Relaxed structures: CoNi

The crystal structure of CoNi was changed from P4/nmm to CsCl type or CuPt type. The composition was held, and the atoms and the lattice relaxed within each structure's symmetry.

CoNi (P4/nmm), spin-polarized, relaxed in PBEsol (VASP):
{"group": "P4/nmm", "origin": 2, "cell": {"a": 2.443, "c": 13.879}, "sites": [["Co", "2c", 0.25, 0.25, 0.1865], ["Co", "2c", 0.25, 0.25, 0.9376], ["Ni", "2c", 0.25, 0.25, 0.4377], ["Ni", "2c", 0.25, 0.25, 0.6885]]}

CoNi (R-3m), spin-polarized, relaxed in PBEsol (VASP):
{"group": "R-3m", "cell": {"a": 2.439, "c": 12.053}, "sites": [["Co", "3a", 0, 0, 0], ["Ni", "3b", 0, 0, 0.5]]}
